Computed properties of GaAl3B2As6 (Cm)

This crystal was modelled from GaAl3B2P6 (Cm; itself made from AlP by substitution) by replacing P by As.

How was it computed?
PBE: plane-wave DFT (VASP), gave the structure
HSE03: hybrid DFT (VASP), at the PBE geometry
PET-OMat-S: machine-learned potential, relaxed for itself

Computing times, on virtual CPUs of a shared server
Method | k-points | One run
PBE (VASP) | 8×8×3 | 3.6 min on 2 CPUs
r2SCAN+rVV10 (VASP) | 8×8×3 | 8.5 min on 2 CPUs
HSE03 (VASP) | 4×4×2 | 8.4 min on 6 CPUs
PET-OMat-S | n/a | under 1 s on 1 CPU
One run is the wall time to compute the 12-atom cell from scratch, at fixed geometry with those k-points, plus any analysis of its bands, orbitals and charges, which differs between methods.

Where are the atoms?
The crystal is monoclinic (Cm). Its primitive cell in extended XYZ format, in Å:
12
Lattice="0 -3.7914 0 1.862 1.8957 6.9294 -9.1704 0 -0.0122" pbc="T T T"
B -6.071 -1.896 1.608
B -3.343 0 2.973
Al -5.634 -1.896 5.414
Al -0.779 -1.896 0.898
Al 0.511 0 3.759
As -5.954 0 0.45
As -4.528 -1.896 3.13
As -1.853 0 4.539
As -2.284 0 1.146
As -8.033 -1.896 2.392
As -7.116 0 5.607
Ga -1.988 -1.896 6.121

Al has 4 As at 2.41 to 2.54 Å; Ga has 4 As at 2.45 to 2.50 Å; B has 4 As at 2.11 to 2.24 Å.

What does the calculation predict?
Property | Method and value
Band gap (eV) | PBE gives 0.35, HSE03 gives 0.86
Formation energy (eV/atom) | PBE gives −0.152, PET-OMat-S gives −0.151
Volume per atom (Å³) | PBE gives 20.07, PET-OMat-S gives 20.09
Bulk modulus (GPa) | PET-OMat-S gives 79
Harmonic-mean electron mass (m_e) | PBE gives 0.215
Harmonic-mean hole mass (m_e) | PBE gives 0.20

In PBE the gap is direct; the valence edge is mainly As p.

What is known of its stability?
At 0 K, PET-OMat-S finds no imaginary vibration in a supercell of 24 atoms.